Relaxed structures: MgPt5P

In MgPt5P, one Mg atom in 4 was replaced by Ag or Pb. All runs used one cell of 28 atoms, in which the atoms and the lattice relaxed.

MgPt5P (P4/mmm), relaxed in SOGGA (VASP):
{"group": "P4/mmm", "cell": {"a": 3.883, "c": 6.879}, "sites": [["Mg", "1a", 0, 0, 0], ["P", "1d", 0.5, 0.5, 0.5], ["Pt", "1c", 0.5, 0.5, 0], ["Pt", "4i", 0, 0.5, 0.2924]]}

MgPt5P (P4/mmm), relaxed in HSE06 (our DFT code):
{"group": "P4/mmm", "cell": {"a": 3.894, "c": 6.961}, "sites": [["Mg", "1a", 0, 0, 0], ["P", "1d", 0.5, 0.5, 0.5], ["Pt", "1c", 0.5, 0.5, 0], ["Pt", "4i", 0, 0.5, 0.2937]]}

Ag substituting for Mg in MgPt5P (P4/mmm), 1 in 4, relaxed in r2SCAN (our DFT code):
{"group": "I4/mmm", "cell": {"a": 7.819, "c": 14.007}, "sites": [["Ag", "2a", 0, 0, 0], ["Mg", "2b", 0, 0, 0.5], ["Mg", "4c", 0, 0.5, 0], ["P", "8f", 0.25, 0.25, 0.25], ["Pt", "8h", 0.2476, 0.2476, 0.5], ["Pt", "16n", 0, 0.2501, 0.3534], ["Pt", "16n", 0, 0.2511, 0.1473]]}

Ag substituting for Mg in MgPt5P (P4/mmm), 1 in 4, relaxed in PBEsol (our DFT code):
{"group": "I4/mmm", "cell": {"a": 7.795, "c": 13.888}, "sites": [["Ag", "2a", 0, 0, 0], ["Mg", "2b", 0, 0, 0.5], ["Mg", "4c", 0, 0.5, 0], ["P", "8f", 0.25, 0.25, 0.25], ["Pt", "8h", 0.248, 0.248, 0.5], ["Pt", "16n", 0, 0.2502, 0.3533], ["Pt", "16n", 0, 0.2506, 0.1469]]}

Ag substituting for Mg in MgPt5P (P4/mmm), 1 in 4, relaxed in SOGGA (VASP):
{"group": "I4/mmm", "cell": {"a": 7.77, "c": 13.813}, "sites": [["Ag", "2a", 0, 0, 0], ["Mg", "2b", 0, 0, 0.5], ["Mg", "4c", 0, 0.5, 0], ["P", "8f", 0.25, 0.25, 0.25], ["Pt", "8h", 0.2482, 0.2482, 0.5], ["Pt", "16n", 0, 0.2502, 0.3532], ["Pt", "16n", 0, 0.2504, 0.1468]]}

Ag substituting for Mg in MgPt5P (P4/mmm), 1 in 4, relaxed in HSE06 (our DFT code):
{"group": "I4/mmm", "cell": {"a": 7.788, "c": 14.015}, "sites": [["Ag", "2a", 0, 0, 0], ["Mg", "2b", 0, 0, 0.5], ["Mg", "4c", 0, 0.5, 0], ["P", "8f", 0.25, 0.25, 0.25], ["Pt", "8h", 0.2472, 0.2472, 0.5], ["Pt", "16n", 0, 0.25, 0.3526], ["Pt", "16n", 0, 0.251, 0.1481]]}

Pb substituting for Mg in MgPt5P (P4/mmm), 1 in 4, relaxed in r2SCAN (our DFT code):
{"group": "I4/mmm", "cell": {"a": 7.866, "c": 14.01}, "sites": [["Mg", "2b", 0, 0, 0.5], ["Mg", "4c", 0, 0.5, 0], ["P", "8f", 0.25, 0.25, 0.25], ["Pb", "2a", 0, 0, 0], ["Pt", "8h", 0.2456, 0.2456, 0.5], ["Pt", "16n", 0, 0.2486, 0.3542], ["Pt", "16n", 0, 0.2546, 0.1492]]}

Pb substituting for Mg in MgPt5P (P4/mmm), 1 in 4, relaxed in PBEsol (our DFT code):
{"group": "I4/mmm", "cell": {"a": 7.837, "c": 13.917}, "sites": [["Mg", "2b", 0, 0, 0.5], ["Mg", "4c", 0, 0.5, 0], ["P", "8f", 0.25, 0.25, 0.25], ["Pb", "2a", 0, 0, 0], ["Pt", "8h", 0.2458, 0.2458, 0.5], ["Pt", "16n", 0, 0.2487, 0.3541], ["Pt", "16n", 0, 0.2543, 0.149]]}

Pb substituting for Mg in MgPt5P (P4/mmm), 1 in 4, relaxed in SOGGA (VASP):
{"group": "I4/mmm", "cell": {"a": 7.81, "c": 13.846}, "sites": [["Mg", "2b", 0, 0, 0.5], ["Mg", "4c", 0, 0.5, 0], ["P", "8f", 0.25, 0.25, 0.25], ["Pb", "2a", 0, 0, 0], ["Pt", "8h", 0.2459, 0.2459, 0.5], ["Pt", "16n", 0, 0.2488, 0.354], ["Pt", "16n", 0, 0.2542, 0.1489]]}

Pb substituting for Mg in MgPt5P (P4/mmm), 1 in 4, relaxed in HSE06 (our DFT code):
{"group": "I4/mmm", "cell": {"a": 7.839, "c": 13.979}, "sites": [["Mg", "2b", 0, 0, 0.5], ["Mg", "4c", 0, 0.5, 0], ["P", "8f", 0.25, 0.25, 0.25], ["Pb", "2a", 0, 0, 0], ["Pt", "8h", 0.2461, 0.2461, 0.5], ["Pt", "16n", 0, 0.2488, 0.3535], ["Pt", "16n", 0, 0.2539, 0.1495]]}
